Crystal record: Ag2Zn5Al (Pbam)

This crystal was modelled from Ag2Zn5Al (I4mm) by relaxing it anew from a structure of space group Pbam.

r2SCAN: meta-GGA DFT (VASP), gave the structure
SevenNet-0: machine-learned potential, relaxed for itself

Computing times, on virtual CPUs of a shared Intel Xeon server
Method | k-points | One run
r2SCAN (VASP) | 6×3×8 | not given
r2SCAN (GPAW) | 6×3×8 | 10 min on 8 CPUs
r2SCAN-L (VASP) | 6×3×8 | not given
SevenNet-0 | n/a | under 1 s on 1 CPU
One run is the wall time to compute the 16-atom cell from scratch, at fixed geometry with those k-points, plus any analysis of its bands, orbitals and charges, which differs between methods.

The density of states is a broadened average over interpolated bands, and can be 20% or more from the value at the Fermi level itself.

The crystal is orthorhombic (Pbam). Its primitive cell in extended XYZ format, in Å:
16
Lattice="5.8065 0 0 0 10.7946 0 0 0 3.8806" pbc="T T T"
Al 0 5.397 1.94
Al 2.903 0 1.94
Zn 0 0 1.94
Zn 2.903 5.397 1.94
Zn 1.44 1.349 0
Zn 4.367 9.446 0
Zn 4.343 4.048 0
Zn 1.464 6.746 0
Zn 5.805 8.098 1.94
Zn 0.001 2.696 1.94
Zn 2.902 8.094 1.94
Zn 2.904 2.701 1.94
Ag 1.456 4.044 0
Ag 4.35 6.751 0
Ag 4.36 1.353 0
Ag 1.447 9.441 0

Method | Formation energy (eV/atom) | Volume per atom (Å³) | Density of states within 0.4 eV of E_F (states/eV per atom)
r2SCAN | 0.026 | 15.20 | 0.26
SevenNet-0 | −0.056 | 15.67 | n/a

It has no band gap in r2SCAN.

At 0 K, SevenNet-0 finds almost no stiffness against one strain. In r2SCAN it is unstable against its elements.